Relaxed structures: Hf2ZrC3

One point defect at a time was put into Hf2ZrC3: Zr vacancy; Hf vacancy; Zr-on-Hf antisite. The perfect cell has 24 atoms. Its lattice was held, and the atoms relaxed.

A neutral Zr vacancy in Hf2ZrC3 (P-3m1), 24-atom cell, relaxed in PBEsol (VASP):
{"group": "P-3m1", "cell": {"a": 6.544, "c": 8.014}, "sites": [["C", "1b", 0, 0, 0.5], ["C", "2d", "1/3", "2/3", 0.1673], ["C", "3f", 0, 0.5, 0.5], ["C", "6i", 0.1724, 0.3449, 0.8228], ["Hf", "2d", "1/3", "2/3", 0.661], ["Hf", "6i", 0.1642, 0.3284, 0.3294], ["Zr", "3e", 0, 0.5, 0]]}

A neutral Hf vacancy in Hf2ZrC3 (P-3m1), 24-atom cell, relaxed in PBEsol (VASP):
{"group": "P3m1", "cell": {"a": 6.544, "c": 8.014}, "sites": [["C", "1a", 0, 0, 0.1699], ["C", "1b", "1/3", "2/3", 0.8273], ["C", "1c", "2/3", "1/3", 0.5025], ["C", "3d", 0.0001, 0.5, 0.17], ["C", "3d", 0.173, 0.3459, 0.4931], ["C", "3d", 0.3467, 0.1733, 0.8374], ["Hf", "1b", "1/3", "2/3", 0.3295], ["Hf", "3d", 0.0001, 0.5001, 0.6652], ["Hf", "3d", 0.3282, 0.1641, 0.34], ["Zr", "1c", "2/3", "1/3", 0.005], ["Zr", "3d", 0.1644, 0.3289, 0.9945]]}

A neutral Zr-on-Hf antisite in Hf2ZrC3 (P-3m1), 24-atom cell, relaxed in PBEsol (VASP):
{"group": "P3m1", "cell": {"a": 6.544, "c": 8.014}, "sites": [["C", "1a", 0, 0, 0.1698], ["C", "1b", "1/3", "2/3", 0.8302], ["C", "1c", "2/3", "1/3", 0.5], ["C", "3d", 0.1676, 0.3351, 0.499], ["C", "3d", 0.3351, 0.1676, 0.8312], ["C", "3d", 0.5, 0, 0.1698], ["Hf", "1b", "1/3", "2/3", 0.3339], ["Hf", "3d", 0, 0.5, 0.6654], ["Hf", "3d", 0.3335, 0.1667, 0.3344], ["Zr", "1a", 0, 0, 0.6655], ["Zr", "1c", "2/3", "1/3", 0.0007], ["Zr", "3d", 0.1667, 0.3335, 0.0002]]}
